Relaxed structures: TiMn2Ga5

In TiMn2Ga5, every Mn atom was replaced by Cr, Fe or Cu. Each began in the structure of TiMn2Ga5, and the atoms and the lattice relaxed within its symmetry.

TiCr2Ga5 (I4/mmm), spin-polarized, not the ground state, relaxed in PBEsol (VASP):
{"group": "I4/mmm", "cell": {"a": 3.813, "c": 15.53}, "sites": [["Cr", "4e", 0, 0, 0.2453], ["Ga", "2b", 0, 0, 0.5], ["Ga", "8g", 0, 0.5, 0.1362], ["Ti", "2a", 0, 0, 0]]}

TiFe2Ga5 (I4/mmm), spin-polarized, relaxed in PBEsol (VASP):
{"group": "I4/mmm", "cell": {"a": 3.819, "c": 14.913}, "sites": [["Fe", "4e", 0, 0, 0.2442], ["Ga", "2b", 0, 0, 0.5], ["Ga", "8g", 0, 0.5, 0.1398], ["Ti", "2a", 0, 0, 0]]}

TiCu2Ga5 (I4/mmm), relaxed in PBEsol (VASP):
{"group": "I4/mmm", "cell": {"a": 3.822, "c": 15.535}, "sites": [["Cu", "4e", 0, 0, 0.2529], ["Ga", "2b", 0, 0, 0.5], ["Ga", "8g", 0, 0.5, 0.1352], ["Ti", "2a", 0, 0, 0]]}
